Relaxed structures: Hf2S3Se

In Hf2S3Se, every Hf atom was replaced by Ti, Zr or Sn. Each began in the structure of Hf2S3Se, and the atoms and the lattice relaxed within its symmetry.

Hf2S3Se (P3m1), relaxed in PBE+D3(BJ):
{"group": "P3m1", "cell": {"a": 3.633, "c": 11.703}, "sites": [["Hf", "1a", 0, 0, 0.0089], ["Hf", "1a", 0, 0, 0.4975], ["S", "1b", "1/3", "2/3", 0.3742], ["S", "1c", "2/3", "1/3", 0.1301], ["S", "1c", "2/3", "1/3", 0.621], ["Se", "1b", "1/3", "2/3", 0.8683]]}

Hf2S3Se (P3m1), relaxed in r2SCAN+rVV10:
{"group": "P3m1", "cell": {"a": 3.66, "c": 11.929}, "sites": [["Hf", "1a", 0, 0, 0.0086], ["Hf", "1a", 0, 0, 0.4975], ["S", "1b", "1/3", "2/3", 0.378], ["S", "1c", "2/3", "1/3", 0.126], ["S", "1c", "2/3", "1/3", 0.6169], ["Se", "1b", "1/3", "2/3", 0.8729]]}

Zr2S3Se (P3m1), relaxed in r2SCAN+rVV10:
{"group": "P3m1", "cell": {"a": 3.702, "c": 11.89}, "sites": [["S", "1b", "1/3", "2/3", 0.3773], ["S", "1c", "2/3", "1/3", 0.1268], ["S", "1c", "2/3", "1/3", 0.6179], ["Se", "1b", "1/3", "2/3", 0.8717], ["Zr", "1a", 0, 0, 0.0088], ["Zr", "1a", 0, 0, 0.4976]]}

Sn2S3Se (P3m1), relaxed in PBE+D3(BJ):
{"group": "P3m1", "cell": {"a": 3.712, "c": 11.716}, "sites": [["S", "1b", "1/3", "2/3", 0.372], ["S", "1c", "2/3", "1/3", 0.1332], ["S", "1c", "2/3", "1/3", 0.6219], ["Se", "1b", "1/3", "2/3", 0.8687], ["Sn", "1a", 0, 0, 0.0075], ["Sn", "1a", 0, 0, 0.4966]]}

Ti2S3Se (P3m1), held on the lattice of Hf2S3Se, relaxed in PBE+D3(BJ):
{"group": "P3m1", "cell": {"a": 3.635, "c": 11.7}, "sites": [["S", "1b", "1/3", "2/3", 0.3843], ["S", "1c", "2/3", "1/3", 0.1187], ["S", "1c", "2/3", "1/3", 0.6102], ["Se", "1b", "1/3", "2/3", 0.8779], ["Ti", "1a", 0, 0, 0.0115], ["Ti", "1a", 0, 0, 0.4974]]}
